Relaxed structures: Sb2AsS2

In Sb2AsS2, one As atom in 6 was replaced by Co or Ga. All runs used one cell of 30 atoms, in which the atoms and the lattice relaxed.

Co substituting for As in Sb2AsS2 (C2/m), 1 in 6, relaxed in r2SCAN+rVV10:
30
Lattice="5.4428 5.9555 -0.0167 5.4428 -5.9555 -0.0167 -5.45 0 -11.0443" pbc="T T T"
S -1.531 0 -10.223
S 3.886 -2.08 -10.136
S 3.886 2.08 -10.136
Sb 1.487 -1.948 -10.02
Sb 1.487 1.948 -10.02
Sb -3.924 0 -9.652
S 1.719 0 -8.123
S 1.826 -4.31 -7.683
S 1.826 4.31 -7.683
Sb 4.099 0 -7.573
Sb -1.069 -1.933 -7.302
Sb -1.069 1.933 -7.302
Co 7.173 0 -5.973
As 3.951 -1.928 -5.694
As 3.951 1.928 -5.694
As -1.461 0 -5.513
As 1.525 -1.982 -5.417
As 1.525 1.982 -5.417
Sb 6.698 -1.685 -4.075
Sb 6.698 1.685 -4.075
Sb 1.15 0 -3.618
S 3.609 -4.054 -2.957
S 3.609 4.054 -2.957
S 3.573 0 -2.939
Sb 9.413 0 -1.29
Sb 3.848 -1.979 -1.151
Sb 3.848 1.979 -1.151
S 6.885 -3.918 -0.829
S 6.913 0 -0.77
S 6.885 3.918 -0.829

Co substituting for As in Sb2AsS2 (C2/m), 1 in 6, relaxed in rVV10:
30
Lattice="5.5295 6.0775 0.0035 5.5295 -6.0775 0.0035 -5.5784 0 -11.2115" pbc="T T T"
S -1.572 0 -10.367
S 3.932 -2.125 -10.247
S 3.932 2.125 -10.247
Sb 1.487 -1.994 -10.104
Sb 1.487 1.994 -10.104
Sb -4.02 0 -9.832
S 1.705 0 -8.19
S 1.798 -4.401 -7.778
S 1.798 4.401 -7.778
Sb 4.148 0 -7.665
Sb -1.136 -1.975 -7.441
Sb -1.136 1.975 -7.441
Co 7.249 0 -6.016
As 4.004 -1.976 -5.752
As 4.004 1.976 -5.752
As -1.516 0 -5.602
As 1.518 -2.02 -5.49
As 1.518 2.02 -5.49
Sb 6.789 -1.714 -4.097
Sb 6.789 1.714 -4.097
Sb 1.184 0 -3.634
S 3.678 -4.145 -2.995
S 3.656 0 -2.992
S 3.678 4.145 -2.995
Sb 9.54 0 -1.264
Sb 3.902 -2.029 -1.169
Sb 3.902 2.029 -1.169
S 6.977 -4.005 -0.807
S 6.977 4.005 -0.807
S 6.997 0 -0.737

Ga substituting for As in Sb2AsS2 (C2/m), 1 in 6, relaxed in r2SCAN+rVV10:
30
Lattice="5.475 5.9708 -0.0901 5.475 -5.9708 -0.0901 -5.3336 0 -11.2746" pbc="T T T"
S 4.066 -1.994 -10.552
S 4.066 1.994 -10.552
S -1.39 0 -10.476
Sb 1.652 -2.014 -10.259
Sb 1.652 2.014 -10.259
Sb -3.808 0 -10.107
S 1.937 -4.031 -8.351
S 1.902 0 -8.4
S 1.937 4.031 -8.351
Sb -1.113 -2.009 -7.664
Sb 4.267 0 -7.726
Sb -1.113 2.009 -7.664
As 4.074 -2.001 -5.91
As -1.204 0 -5.918
As 4.074 2.001 -5.91
As 1.65 -1.967 -5.651
As 1.65 1.967 -5.651
Ga 7.5 0 -5.251
Sb 6.628 -2.112 -3.929
Sb 1.293 0 -3.875
Sb 6.628 2.112 -3.929
S 3.574 -3.997 -3.021
S 3.673 0 -3.03
S 3.574 3.997 -3.021
Sb 9.349 0 -1.331
Sb 3.905 -1.995 -1.216
Sb 3.905 1.995 -1.216
S 6.936 0 -0.921
S 1.492 -1.978 -0.84
S 1.492 1.978 -0.84

Ga substituting for As in Sb2AsS2 (C2/m), 1 in 6, relaxed in rVV10:
30
Lattice="5.5339 6.104 -0.0704 5.5339 -6.104 -0.0704 -5.4342 0 -11.436" pbc="T T T"
S 4.103 -2.041 -10.666
S 4.103 2.041 -10.666
S -1.418 0 -10.608
Sb 1.646 -2.056 -10.363
Sb 1.646 2.056 -10.363
Sb -3.882 0 -10.234
S 1.876 0 -8.473
S 1.895 -4.12 -8.426
S 1.895 4.12 -8.426
Sb -1.157 -2.053 -7.781
Sb 4.302 0 -7.823
Sb -1.157 2.053 -7.781
As 4.112 -2.045 -5.966
As -1.232 0 -5.998
As 4.112 2.045 -5.966
As 1.626 -2.008 -5.713
As 1.626 2.008 -5.713
Ga 7.524 0 -5.287
Sb 6.674 -2.167 -3.921
Sb 1.288 0 -3.891
Sb 6.674 2.167 -3.921
S 3.628 -4.085 -3.076
S 3.73 0 -3.081
S 3.628 4.085 -3.076
Sb 9.442 0 -1.341
Sb 3.937 -2.037 -1.236
Sb 3.937 2.037 -1.236
S 1.479 -2.024 -0.853
S 6.987 0 -0.913
S 1.479 2.024 -0.853
